Relaxed structures: ScInN2

The crystal structure of ScInN2 was changed from R-3m to I41/amd or Pna21. The composition was held, and the atoms and the lattice relaxed within each structure's symmetry.

ScInN2 (I41/amd), relaxed in LDA (VASP):
{"group": "I4_1/amd", "origin": 2, "cell": {"a": 4.546, "c": 9.008}, "sites": [["In", "4b", 0, 0.25, 0.375], ["N", "8e", 0, 0.25, 0.1185], ["Sc", "4a", 0, 0.25, 0.875]]}

ScInN2 (Pna21), relaxed in LDA (VASP):
{"group": "Pna2_1", "cell": {"a": 6.07, "b": 6.999, "c": 5.43}, "sites": [["In", "4a", 0.0865, 0.1254, 0.9858], ["N", "4a", 0.0768, 0.6189, 0.368], ["N", "4a", 0.0849, 0.1292, 0.3831], ["Sc", "4a", 0.085, 0.626, 0.985]]}
